Relaxed structures: NiB

In NiB, every B atom was replaced by Al or P. Each began in the structure of NiB, and the atoms and the lattice relaxed within its symmetry.

NiAl (Cmcm), unstable to distortion according to a learned potential, relaxed in r2SCAN (VASP):
{"group": "Cmcm", "cell": {"a": 2.64, "b": 9.194, "c": 4.029}, "sites": [["Al", "4c", 0, 0.4106, 0.25], ["Ni", "4c", 0, 0.1529, 0.25]]}

NiAl (Cmcm), unstable to distortion according to a learned potential, relaxed in LDA (CP2K):
{"group": "Cmcm", "cell": {"a": 2.598, "b": 9.092, "c": 3.963}, "sites": [["Al", "4c", 0, 0.4105, 0.25], ["Ni", "4c", 0, 0.1537, 0.25]]}

NiP (Cmcm), unstable to distortion according to a learned potential, relaxed in r2SCAN (VASP):
{"group": "Cmcm", "cell": {"a": 3.235, "b": 9.554, "c": 3.135}, "sites": [["Ni", "4c", 0, 0.1066, 0.75], ["P", "4c", 0, 0.3438, 0.75]]}
